Hexagonal NbCuSn from first principles

NbCuSn was built from ZrCuSn (P63mc) by replacing Zr by Nb.

r2SCAN: meta-GGA DFT (our DFT code), gave the structure
HSE06: hybrid DFT (our DFT code), relaxed for itself
PBEsol: plane-wave DFT (our DFT code), relaxed for itself

Computing times, on virtual CPUs of a shared AMD EPYC server
Method | k-points | One run
r2SCAN (our DFT code) | 9×9×5 | 27 s on 1 CPU
PBEsol (our DFT code) | 9×9×5 | 24 s on 1 CPU
MS2 (GPAW) | 9×9×5 | not given
r2SCAN-L (VASP) | 9×9×5 | not given
HSE06 (our DFT code) | 7×7×4 | 58 s on 2 CPUs
HISS (our DFT code) | 7×7×4 | 65 s on 2 CPUs
One run is the wall time to compute the 6-atom cell from scratch, at fixed geometry with those k-points, plus any analysis of its bands, orbitals and charges, which differs between methods.

HSE06 tends to make a metal's bands too wide and its moments too large, so a GGA is often nearer to measurement. The density of states is a broadened average over interpolated bands, and can be 20% or more from the value at the Fermi level itself.

The crystal is hexagonal (P63/mmc). Its primitive cell in JSON:
{"lattice_angstrom": [[4.4903, 0.0, 0.0], [-2.2451, 3.8887, 0.0], [0.0, 0.0, 5.8242]], "species": ["Cu", "Cu", "Nb", "Nb", "Sn", "Sn"], "fractional": [[0.3333, 0.6667, 0.2339], [0.6667, 0.3333, 0.7339], [0.0, 0.0, 0.9839], [0.0, 0.0, 0.4839], [0.3333, 0.6667, 0.7339], [0.6667, 0.3333, 0.2339]]}

Property | Method and value
Formation energy (eV/atom) | r2SCAN gives 0.007, HSE06 gives −0.024, PBEsol gives −0.042
Volume per atom (Å³) | r2SCAN gives 16.95, HSE06 gives 16.93, PBEsol gives 16.61
Bulk modulus (GPa) | PBEsol gives 155
Density of states at E_F (states/eV per atom) | r2SCAN gives 0.89, HSE06 gives 0.69, PBEsol gives 0.90
Shear modulus (GPa) | PBEsol gives 47
Debye temperature from elasticity (K) | PBEsol gives 299

It has no band gap in r2SCAN, and the states at the Fermi level are mainly Nb d. It has none in HSE06 or HISS either.

At 0 K, r2SCAN finds no imaginary vibration at the zone centre, though HSE06 finds it unstable against strain.